Relaxed structures: NaRhO2

One point defect at a time was put into NaRhO2: O vacancy; Na vacancy; H interstitial. The perfect cell has 28 atoms. Its lattice was held, and the atoms relaxed.

A neutral O vacancy in NaRhO2 (R-3m), 28-atom cell, relaxed in PBEsol (VASP):
{"group": "R3", "cell": {"a": 8.26, "c": 15.231}, "sites": [["Na", "3a", 0, 0, 0.2879], ["Na", "9b", 0.0493, 0.8076, 0.9521], ["Na", "9b", 0.1402, 0.429, 0.2865], ["O", "3a", 0, 0, 0.519], ["O", "9b", 0.047, 0.807, 0.7201], ["O", "9b", 0.0475, 0.8123, 0.1834], ["O", "9b", 0.1436, 0.4278, 0.0544], ["O", "9b", 0.1446, 0.4302, 0.5169], ["Rh", "3a", 0, 0, 0.7847], ["Rh", "9b", 0.0487, 0.8103, 0.4529], ["Rh", "9b", 0.1527, 0.4405, 0.7854]]}

A neutral Na vacancy in NaRhO2 (R-3m), 28-atom cell, spin-polarized, relaxed in PBEsol (VASP):
{"group": "R-3", "cell": {"a": 8.26, "c": 15.231}, "sites": [["Na", "18f", 0.0557, 0.8059, 0.6665], ["O", "6c", 0, 0, 0.2318], ["O", "18f", 0.0473, 0.8095, 0.435], ["O", "18f", 0.049, 0.809, 0.8955], ["Rh", "3b", 0, 0, 0.5], ["Rh", "18f", 0.0476, 0.8104, 0.1663]]}

A neutral H interstitial in NaRhO2 (R-3m), 28-atom cell, spin-polarized, relaxed in PBEsol (VASP):
29
Lattice="-1.5609 4.5061 -5.0769 -4.6828 0.9012 5.0769 3.1219 3.6048 5.0769" pbc="T T T"
O -1.371 4.606 -1.465
Na -3.229 5.344 -0.132
Na 0.002 0.026 0.03
Na -1.518 2.739 0.002
Na 0.135 5.388 -0.002
O -1.865 6.152 1.274
H -0.963 6.675 1.342
O -3.109 3.585 1.522
O 0.027 3.618 1.536
O -4.679 6.326 1.539
O -1.503 0.942 1.582
O 1.61 6.341 1.568
Rh -3.098 1.814 2.546
Rh -4.639 4.527 2.542
Rh -1.559 4.497 2.51
Rh 1.584 4.532 2.547
Rh -3.132 7.224 2.523
Rh 0.051 1.837 2.569
Rh 0.076 7.257 2.632
O -4.655 2.722 3.542
O -1.527 2.749 3.548
O -3.082 5.421 3.519
O -0.005 5.42 3.52
O -1.579 8.098 3.52
O 1.619 2.74 3.568
Na -0.001 3.706 5.032
Na -3.097 3.607 5.081
Na -1.545 6.319 5.074
O -1.541 4.532 6.621
